Cs4MgCdSi2 (C2/m)

Cs4MgCdSi2 was modelled from Cs4MgCdPb2 (C2/m) by replacing Pb by Si.

How was it computed?
The geometry is from r2SCAN (VASP, 500 eV cutoff) under symmetry constraints. Single-point runs followed with the hybrid HSE06 (VASP). Values from PBEsol (VASP) and the machine-learned potential PET-MAD-S 1.6+D3(BJ) follow a separate relaxation.

Computing times, on virtual CPUs of a shared Intel Xeon server
Method | k-points | One run
r2SCAN (VASP) | 4×4×4 | 4.8 min on 1 CPU
PBEsol (VASP) | 4×4×4 | 3.3 min on 1 CPU
r2SCAN+rVV10 (VASP) | 4×4×4 | 7.9 min on 1 CPU
PBEsol0 (VASP) | 2×2×2 | 2.3 min on 2 CPUs
HSE06 (VASP) | 2×2×2 | 2.8 min on 2 CPUs
PET-MAD-S 1.6+D3(BJ) | n/a | under 1 s on 1 CPU
One run is the wall time to compute the 8-atom cell from scratch, at fixed geometry with those k-points, plus any analysis of its bands, orbitals and charges, which differs between methods.

Where are the atoms?
The crystal is monoclinic (C2/m). Its primitive cell in extended XYZ format, in Å:
8
Lattice="4.2711 -5.8697 0.0087 4.2711 5.8697 0.0087 -0.0039 0 6.636" pbc="T T T"
Mg 0 0 0
Cd -0.002 0 3.318
Cs 5.448 -1.966 1.685
Cs 3.09 1.966 4.969
Cs 3.09 -1.966 4.969
Cs 5.448 1.966 1.685
Si 1.955 0 1.675
Si 6.583 0 4.978

What does the calculation predict?
Property | r2SCAN | HSE06 | PBEsol | PET-MAD-S 1.6+D3(BJ)
Band gap (eV) | 0.46 | 0.71 | 0.20 | n/a
Formation energy (eV/atom) | −0.045 | n/a | 0.009 | −0.042
Volume per atom (Å³) | 41.59 | n/a | 39.30 | 40.35
Bulk modulus (GPa) | 14 | n/a | 14 | 15
Harmonic-mean electron mass (m_e) | 0.445 | n/a | n/a | n/a
Harmonic-mean hole mass (m_e) | 0.76 | n/a | n/a | n/a
Shear modulus (GPa) | 5 | n/a | 6 | 8

In r2SCAN the gap is direct; the valence edge is mainly Si p; the conduction edge is mainly Cs d, Cd p and Si p. The hybrid PBEsol0 in the program VASP disagrees on the band gap, giving 1.33 eV.

What is known of its stability?
At 0 K, PBEsol finds no imaginary vibration at the zone centre.